Relaxed structures: ZnSnO3

In ZnSnO3, a fraction x of the Zn atoms was replaced by Mg. Every composition used one cell of 10 atoms with 2 of these sites, and the atoms and the lattice relaxed.

ZnSnO3 (Amm2), relaxed in MS1 (VASP):
{"group": "Amm2", "cell": {"a": 3.211, "b": 5.902, "c": 8.988}, "sites": [["O", "2a", 0, 0, 0.7648], ["O", "4e", 0.5, 0.2164, 0.0225], ["Sn", "2b", 0.5, 0, 0.6331], ["Zn", "2a", 0, 0, 0.9961]]}

ZnSnO3 (Amm2), relaxed in B3LYP (our DFT code):
{"group": "Amm2", "cell": {"a": 3.233, "b": 5.905, "c": 9.003}, "sites": [["O", "2a", 0, 0, 0.762], ["O", "4e", 0.5, 0.2185, 0.0239], ["Sn", "2b", 0.5, 0, 0.6337], ["Zn", "2a", 0, 0, 0.9956]]}

MgZnSn2O6 (Imm2), relaxed in PBEsol (our DFT code):
{"group": "Imm2", "cell": {"a": 5.88, "b": 6.381, "c": 8.899}, "sites": [["Mg", "2a", 0, 0, 0.0069], ["O", "2a", 0, 0, 0.2353], ["O", "2b", 0, 0.5, 0.2345], ["O", "8e", 0.2162, 0.25, 0.9769], ["Sn", "4d", 0, 0.2499, 0.3679], ["Zn", "2b", 0, 0.5, 0.0019]]}

MgZnSn2O6 (Imm2), relaxed in r2SCAN (our DFT code):
{"group": "Imm2", "cell": {"a": 5.891, "b": 6.384, "c": 8.847}, "sites": [["Mg", "2a", 0, 0, 0.0071], ["O", "2a", 0, 0, 0.236], ["O", "2b", 0, 0.5, 0.2353], ["O", "8e", 0.217, 0.2493, 0.9765], ["Sn", "4d", 0, 0.25, 0.3679], ["Zn", "2b", 0, 0.5, 0.0019]]}

MgZnSn2O6 (Imm2), relaxed in MS1 (VASP):
{"group": "Imm2", "cell": {"a": 5.919, "b": 6.405, "c": 8.972}, "sites": [["Mg", "2a", 0, 0, 0.0082], ["O", "2a", 0, 0, 0.2355], ["O", "2b", 0, 0.5, 0.2348], ["O", "8e", 0.2158, 0.2483, 0.976], ["Sn", "4d", 0, 0.2502, 0.368], ["Zn", "2b", 0, 0.5, 0.0036]]}

MgZnSn2O6 (Imm2), relaxed in B3LYP (our DFT code):
{"group": "Imm2", "cell": {"a": 5.914, "b": 6.439, "c": 8.991}, "sites": [["Mg", "2a", 0, 0, 0.0093], ["O", "2a", 0, 0, 0.2374], ["O", "2b", 0, 0.5, 0.2372], ["O", "8e", 0.2179, 0.2477, 0.975], ["Sn", "4d", 0, 0.2501, 0.3673], ["Zn", "2b", 0, 0.5, 0.0037]]}

MgSnO3 (Amm2), relaxed in HSE06 (our DFT code):
{"group": "Amm2", "cell": {"a": 3.186, "b": 5.885, "c": 8.894}, "sites": [["Mg", "2a", 0, 0, 0.9931], ["O", "2a", 0, 0, 0.7633], ["O", "4e", 0.5, 0.2179, 0.0254], ["Sn", "2b", 0.5, 0, 0.6319]]}

MgSnO3 (Amm2), relaxed in PBEsol (our DFT code):
{"group": "Amm2", "cell": {"a": 3.193, "b": 5.903, "c": 8.887}, "sites": [["Mg", "2a", 0, 0, 0.0057], ["O", "2a", 0, 0, 0.2354], ["O", "4e", 0.5, 0.2162, 0.9754], ["Sn", "2b", 0.5, 0, 0.369]]}

MgSnO3 (Amm2), relaxed in r2SCAN (our DFT code):
{"group": "Amm2", "cell": {"a": 3.189, "b": 5.907, "c": 8.839}, "sites": [["Mg", "2a", 0, 0, 0.994], ["O", "2a", 0, 0, 0.7643], ["O", "4e", 0.5, 0.2169, 0.0247], ["Sn", "2b", 0.5, 0, 0.6312]]}

MgSnO3 (Amm2), relaxed in MS1 (VASP):
{"group": "Amm2", "cell": {"a": 3.197, "b": 5.93, "c": 8.932}, "sites": [["Mg", "2a", 0, 0, 0.0068], ["O", "2a", 0, 0, 0.235], ["O", "4e", 0.5, 0.2152, 0.975], ["Sn", "2b", 0.5, 0, 0.3691]]}

MgSnO3 (Amm2), relaxed in B3LYP (our DFT code):
{"group": "Amm2", "cell": {"a": 3.209, "b": 5.919, "c": 8.967}, "sites": [["Mg", "2a", 0, 0, 0.992], ["O", "2a", 0, 0, 0.7635], ["O", "4e", 0.5, 0.2172, 0.0258], ["Sn", "2b", 0.5, 0, 0.6319]]}
